Magnetic moments of Cu2CrNiO4 (P2/c)

The starting structure is that of Li2VCrO4 (P2/c), with V replaced by Ni, and Li replaced by Cu.

Method
VASP relaxed the atoms and the lattice in PBE+U, with PBE PAW potentials (O, Cr_pv, Ni_pv, Cu), a 520 eV cutoff, Gaussian smearing of 0.05 eV, U = 3.7 eV on Cr d, U = 6.2 eV on Ni d and 4×4×5 k-points along the computed cell's own vectors. r2SCAN was run once at that geometry, with no U, from the same starting spins. Its potential for Cr has the 3p shell in the core. The spins are collinear and spin–orbit coupling is left out, so no moment has an orbital part. An atom's moment is the part within a sphere round it, so the atoms' moments needn't add up to the cell's. In a test, such moments on V to Ni lay typically 0.2 to 0.4 μB from measured ordered moments. In a test, a search of spin orders like the one below ended with antiparallel spins for three in four known antiferromagnets, and with parallel ones for seven in eight ferromagnets.

Computing times, on virtual CPUs of a shared server
Method | k-points | Work | Runs | Total CPU time
PBE+U (VASP) | 4×4×5 | 1 cell of 16 atoms, relaxed | 12 | 4.4 h
r2SCAN (VASP) | 4×4×5 | 1 cell of 16 atoms, fixed geometry | 1 | 52 min
A total includes any relaxation, mostly from another method's geometry, and further runs for band edges, spin states, other properties or references, whose cells and meshes can differ.

The atoms moved far, or the cell changed much in shape, as it relaxed. So its bonds may not be those of the starting structure. In a metal, r2SCAN tends to overstate moments. The PBE+U formation energy is against the pure elements, each relaxed by the same method but with no U on Cr or Ni. It includes the fitted corrections of Wang et al. (2021) that the Materials Project uses: −0.687 eV for each O, −1.999 eV for each Cr and −2.541 eV for each Ni. In a test on known compounds, such values lay typically 0.05 eV per atom from measured enthalpies, and over 0.18 in one case of ten. It doesn't show whether the crystal is stable against other compounds.

Structure
The crystal is monoclinic, P2/c (No. 13), with a = 5.982 Å, b = 6.080 Å, c = 5.241 Å, β = 107.4°. These and the sites are of the conventional cell, and the computed one has 16 atoms.

Element | Site | Position | Spin moment in PBE+U (μB) | Spin moment in r2SCAN (μB)
O | 4g | 0.3174, 0.1294, 0.3516 | −0.07 | −0.01
O | 4g | 0.3198, 0.6187, 0.3579 | −0.05 | −0.01
Cr | 2f | 1/2, 0.3732, 1/4 | 2.92 | 2.80
Ni | 2f | 1/2, 0.1250, 3/4 | 1.69 | 1.42
Cu | 2e | 0, 0.1407, 1/4 | −0.25 | −0.18
Cu | 2e | 0, 0.6073, 1/4 | −0.20 | −0.14

Results
Net spin moment of the 16-atom cell: PBE+U gives 8.00 μB, r2SCAN gives 8.00 μB
Formation energy: PBE+U gives −1.397 eV/atom
Volume: PBE+U gives 11.37 Å³ per atom

In PBE+U the state given has parallel spins, and no gap or one of under 0.1 eV. Its spins started with sizes of 4 μB on Cr, 1 μB on Ni and 1 μB on Cu. The crystal was first relaxed from a start with parallel spins, and two other patterns of signs were then tried at that geometry. The first state is the one given. The nearest other had antiparallel spins that cancel, and lay 35 meV per atom of Cr or Ni above it. An order that wasn't tried may lie lower. The relaxation kept the symmetry of the atoms and their starting spins. Any distortions of under 0.02 Å were then averaged out.